Monoclinic Mg2ZnAl2 from first principles

This crystal was modelled from Mg2GaAl2 (P2/m) by replacing Ga by Zn.

We optimised the atoms and lattice with plane-wave PBEsol in VASP, keeping the symmetry. For comparison we relaxed it with the hybrid HSE06 (our DFT code), the hybrid HSEsol+SOC (our DFT code) and LDA (our DFT code).

Computing times, on virtual CPUs of a shared AMD EPYC server
Method | k-points | One run
PBEsol (VASP) | 9×12×5 | not given
LDA (our DFT code) | 9×12×5 | 20 s on 1 CPU
r2SCAN (GPAW) | 9×12×5 | not given
TM (VASP) | 9×12×5 | not given
HSE06 (our DFT code) | 7×10×4 | 58 s on 2 CPUs
HSEsol+SOC (our DFT code) | 7×10×4 | 2 min on 8 CPUs
One run is the wall time to compute the 5-atom cell from scratch, at fixed geometry with those k-points, plus any analysis of its bands, orbitals and charges, which differs between methods.

In a related crystal, the density of states at E_F still moved on a denser k-mesh. HSE06 tends to make a metal's bands too wide and its moments too large, so a GGA is often nearer to measurement. HSEsol+SOC tends to make a metal's bands too wide and its moments too large, so a GGA is often nearer to measurement. HSEsol is HSE06's screened hybrid on PBEsol in place of PBE. The density of states is a broadened average over interpolated bands, and can be 20% or more from the value at the Fermi level itself.

The crystal is monoclinic (P2/m). Its primitive cell in POSCAR format:
Mg2ZnAl2
1.0
4.5726 0 0.0009
0 2.905 0
-2.1844 0 6.8366
Mg Al Zn
2 2 1
Direct
0.3876 0 0.7833
0.6124 0 0.2167
0.1992 0.5 0.3941
0.8008 0.5 0.6059
0 0.5 0

Property | PBEsol | HSE06 | HSEsol+SOC | LDA
Formation energy (eV/atom) | 0.020 | 0.012 | n/a | 0.019
Volume per atom (Å³) | 18.16 | 18.70 | 18.30 | 17.52
Density of states at E_F (states/eV per atom) | 0.39 | 0.30 | 0.30 | 0.39
Highest phonon at Γ (cm⁻¹) | n/a | 343 | n/a | n/a

It has no band gap in PBEsol. It has none in HSE06 or HSEsol+SOC either. RPA@r2SCAN in the program VASP has no result, as it didn't converge within the allowed steps.

At 0 K, PBEsol in our DFT code finds no imaginary vibration at the zone centre. The machine-learned potential PET-MAD-S 1.6 relaxes the crystal into a higher symmetry, or very nearly so.